Computed properties of ZrSnSe2Te2 (P3m1)

ZrSnSe2Te2 was built from ZrPtSe2Te2 (P3m1; itself made from PtSe2 by substitution) by replacing Pt by Sn.

How was it computed?
We optimised the atoms and lattice with plane-wave r2SCAN+rVV10 in our DFT code, keeping the symmetry. For comparison we relaxed it with rVV10 (our DFT code), SCAN+rVV10 (VASP) and LDA (GPAW).

Computing times, on virtual CPUs of a shared AMD EPYC server
Method | k-points | One run
r2SCAN+rVV10 (our DFT code) | 11×11×3 | 69 s on 1 CPU
rVV10 (our DFT code) | 11×11×3 | 38 s on 1 CPU
LDA (GPAW) | 11×11×3 | not given
LAK (VASP) | 11×11×3 | not given
SCAN+rVV10 (VASP) | 11×11×3 | not given
HSE06 (our DFT code) | 9×9×3 | 70 s on 6 CPUs
One run is the wall time to compute the 6-atom cell from scratch, at fixed geometry with those k-points, plus any analysis of its bands, orbitals and charges, which differs between methods.

SCAN+rVV10 is the meta-GGA SCAN with nonlocal correlation for dispersion forces. The density of states is a broadened average over interpolated bands, and can be 20% or more from the value at the Fermi level itself.

Where are the atoms?
The crystal is trigonal (P3m1). Its primitive cell in extended XYZ format, in Å:
6
Lattice="1.9652 3.4039 0 1.9652 -3.4039 0 0 0 -12.9718" pbc="T T T"
Se 1.965 -1.135 -1.662
Se 1.965 -1.135 -8.044
Zr 0 0 -6.59
Te 1.965 1.135 -4.75
Te 1.965 1.135 -11.279
Sn 0 0 -0.105

What does the calculation predict?
Formation energy (eV/atom): r2SCAN+rVV10 gives −0.785, rVV10 gives −0.611, SCAN+rVV10 gives −0.703, LDA gives −0.651
Volume per atom (Å³): r2SCAN+rVV10 gives 28.92, rVV10 gives 29.65, SCAN+rVV10 gives 28.99, LDA gives 26.34
Bulk modulus (GPa): rVV10 gives 31
Density of states at E_F (states/eV per atom): r2SCAN+rVV10 gives 0.15, rVV10 gives 0.30, SCAN+rVV10 gives 0.18, LDA gives 0.30
Shear modulus (GPa): rVV10 gives 12
Highest phonon at Γ (cm⁻¹): r2SCAN+rVV10 gives 232, rVV10 gives 214

It has no band gap in r2SCAN+rVV10.

What is known of its stability?
At 0 K, r2SCAN+rVV10 finds no imaginary vibration at the zone centre.